Mn4Al3C2 (P4/mmm)

The starting structure is that of Ru4Al3B2 (P4/mmm), with Ru replaced by Mn, and B replaced by C.

VASP relaxed the atoms and the lattice in PBE, with PBE PAW potentials (C, Al, Mn_pv), a 520 eV cutoff, Gaussian smearing of 0.1 eV and 3×3×10 k-points along the computed cell's own vectors. The spins are collinear and spin–orbit coupling is left out, so no moment has an orbital part. An atom's moment is the part within a sphere round it, so the atoms' moments needn't add up to the cell's. In a test, such moments on V to Ni lay typically 0.2 to 0.4 μB from measured ordered moments. In a test, a search of spin orders like the one below ended with antiparallel spins for three in four known antiferromagnets, and with parallel ones for seven in eight ferromagnets.

Computing times, on virtual CPUs of a shared server
Method | k-points | Work | Runs | Total CPU time
PBE (VASP) | 3×3×10 | 1 cell of 18 atoms, relaxed | 5 | 84 min
A total includes any relaxation, mostly from another method's geometry, and further runs for band edges, spin states, other properties or references, whose cells and meshes can differ.

The PBE formation energy is against the pure elements, each relaxed by the same method, and has no fitted corrections. In a test on known compounds, such values lay typically 0.05 eV per atom from measured enthalpies, and over 0.18 in one case of ten. It doesn't show whether the crystal is stable against other compounds.

Property | Method and value
Net spin moment of the 18-atom cell | PBE gives 4.01 μB
Formation energy | PBE gives −0.066 eV/atom
Volume | PBE gives 10.23 Å³ per atom

In PBE the state given has parallel spins, and no gap or one of under 0.1 eV. Its spins started with sizes of 4 μB on Mn. The crystal was first relaxed from a start with parallel spins, and two other patterns of signs were then tried at that geometry. The first state is the one given. The nearest other had antiparallel spins that don't cancel, with a net moment of 2.21 μB for this cell, and lay within 1 meV per atom of Mn of it, above or below. So small a difference leaves the true order open. The relaxation kept the symmetry of the atoms and their starting spins. Any distortions of under 0.02 Å were then averaged out.

The crystal is tetragonal (P4/mmm). Its 18-atom cell in JSON:
{"lattice_angstrom": [[8.1698, 0.0, 0.0], [0.0, 8.1698, 0.0], [0.0, 0.0, 2.759]], "species": ["C", "C", "C", "C", "Al", "Al", "Al", "Al", "Al", "Al", "Mn", "Mn", "Mn", "Mn", "Mn", "Mn", "Mn", "Mn"], "fractional": [[0.3118, 0.3118, 0.5], [0.6882, 0.3118, 0.5], [0.3118, 0.6882, 0.5], [0.6882, 0.6882, 0.5], [0.0, 0.0, 0.5], [0.5, 0.5, 0.5], [0.3486, 0.0, 0.5], [0.0, 0.3486, 0.5], [0.0, 0.6514, 0.5], [0.6514, 0.0, 0.5], [0.8103, 0.8103, 0.0], [0.1897, 0.8103, 0.0], [0.8103, 0.1897, 0.0], [0.1897, 0.1897, 0.0], [0.7503, 0.5, 0.0], [0.5, 0.7503, 0.0], [0.5, 0.2497, 0.0], [0.2497, 0.5, 0.0]]}

Spin moments in μB, in the same order of atoms:
PBE: −0.04 −0.04 −0.04 −0.04 −0.02 −0.01 −0.02 −0.02 −0.02 −0.02 0.66 0.66 0.66 0.66 0.40 0.40 0.40 0.40